Relaxed structures: Pt3NiGe2Si2

Shear strain was applied to Pt3NiGe2Si2 between [010] and [100]. The strain is the decrease of the right angle between them, in hundredths of a radian. Indices refer to the conventional cell of the ordered crystal (Pm). Only the atoms relaxed in the strained cells.

Pt3NiGe2Si2 (Pm), relaxed in PBEsol (VASP):
{"group": "Pm", "cell": {"a": 5.575, "b": 3.57, "c": 5.942, "beta": 90.37}, "sites": [["Ge", "1a", 0.1961, 0, 0.5955], ["Ge", "1b", 0.3271, 0.5, 0.0695], ["Ni", "1b", 0.5063, 0.5, 0.6938], ["Pt", "1a", 0.5132, 0, 0.319], ["Pt", "1a", 0.9925, 0, 0.1923], ["Pt", "1b", 0.978, 0.5, 0.8044], ["Si", "1a", 0.6747, 0, 0.904], ["Si", "1b", 0.8122, 0.5, 0.4216]]}

Pt3NiGe2Si2 (Pm), +1.5% shear strain between [010] and [100], relaxed in PBEsol (VASP):
8
Lattice="0.0418 5.5751 0.0001 -3.5696 -0.0268 0 0.0003 0.0386 5.9421" pbc="T T T"
Si -3.539 3.738 0.571
Pt -1.748 5.447 1.162
Ni -1.759 2.822 1.82
Ge -0.003 1.108 2.404
Si -1.752 4.537 3.437
Pt -3.543 2.86 4.046
Pt 0.038 5.564 4.8
Ge -1.762 1.847 5.53

Pt3NiGe2Si2 (Pm), +3% shear strain between [010] and [100], relaxed in PBEsol (VASP):
8
Lattice="0.0836 5.5751 0.0001 -3.5696 -0.0535 0 0.0006 0.0386 5.9421" pbc="T T T"
Si -3.509 3.711 0.57
Pt -1.711 5.435 1.161
Ni -1.733 2.811 1.82
Ge -0.006 1.105 2.406
Si -1.718 4.524 3.436
Pt -3.517 2.832 4.045
Pt 0.075 5.562 4.799
Ge -1.74 1.837 5.531

Pt3NiGe2Si2 (Pm), +4.5% shear strain between [010] and [100], relaxed in PBEsol (VASP):
8
Lattice="0.1254 5.5751 0.0001 -3.5696 -0.0803 0 0.0009 0.0386 5.9421" pbc="T T T"
Si -3.479 3.684 0.57
Pt -1.675 5.424 1.158
Ni -1.707 2.801 1.821
Ge -0.01 1.1 2.408
Si -1.685 4.511 3.435
Pt -3.489 2.803 4.043
Pt 0.112 5.559 4.799
Ge -1.716 1.828 5.534
